Relaxed structures: Ti4ZnSnN2

One point defect at a time was put into Ti4ZnSnN2: N vacancy; Zn-on-Sn antisite; Ti interstitial. The perfect cell has 32 atoms. Its lattice was held, and the atoms relaxed.

A neutral N vacancy in Ti4ZnSnN2 (P-6m2), 32-atom cell, relaxed in LDA (VASP):
{"group": "P3m1", "cell": {"a": 6.042, "c": 13.221}, "sites": [["N", "1b", "1/3", "2/3", 0.2576], ["N", "3d", 0.3332, 0.1666, 0.2582], ["N", "3d", 0.3344, 0.1672, 0.7422], ["Sn", "1c", "2/3", "1/3", 0.9993], ["Sn", "3d", 0.1666, 0.3332, 0.9998], ["Ti", "1a", 0, 0, 0.1735], ["Ti", "1a", 0, 0, 0.8252], ["Ti", "1c", "2/3", "1/3", 0.3399], ["Ti", "1c", "2/3", "1/3", 0.6619], ["Ti", "3d", 0.1621, 0.3242, 0.6601], ["Ti", "3d", 0.1669, 0.3338, 0.3392], ["Ti", "3d", 0.5004, 0.0009, 0.1728], ["Ti", "3d", 0.503, 0.006, 0.8274], ["Zn", "1a", 0, 0, 0.5002], ["Zn", "3d", 0.0063, 0.5032, 0.5006]]}

A neutral Zn-on-Sn antisite in Ti4ZnSnN2 (P-6m2), 32-atom cell, relaxed in LDA (VASP):
{"group": "P-6m2", "cell": {"a": 6.042, "c": 13.221}, "sites": [["N", "2h", "1/3", "2/3", 0.2558], ["N", "6n", 0.3332, 0.1666, 0.2569], ["Sn", "3j", 0.167, 0.3339, 0], ["Ti", "2g", 0, 0, 0.1727], ["Ti", "2i", "2/3", "1/3", 0.3383], ["Ti", "6n", 0.1671, 0.3342, 0.3384], ["Ti", "6n", 0.5016, 0.0032, 0.172], ["Zn", "1b", 0, 0, 0.5], ["Zn", "1e", "2/3", "1/3", 0], ["Zn", "3k", 0.0003, 0.5001, 0.5]]}

A neutral Ti interstitial in Ti4ZnSnN2 (P-6m2), 32-atom cell, relaxed in LDA (VASP):
{"group": "P-6", "cell": {"a": 6.042, "c": 13.221}, "sites": [["N", "2i", "2/3", "1/3", 0.252], ["N", "6l", 0.1646, 0.3336, 0.2523], ["Sn", "1a", 0, 0, 0], ["Sn", "3j", 0.0002, 0.4998, 0], ["Ti", "1f", "2/3", "1/3", 0.5], ["Ti", "2g", 0, 0, 0.3301], ["Ti", "2h", "1/3", "2/3", 0.1704], ["Ti", "6l", 0.0016, 0.5047, 0.3362], ["Ti", "6l", 0.3348, 0.168, 0.1691], ["Zn", "1d", "1/3", "2/3", 0.5], ["Zn", "3k", 0.0277, 0.2423, 0.5]]}
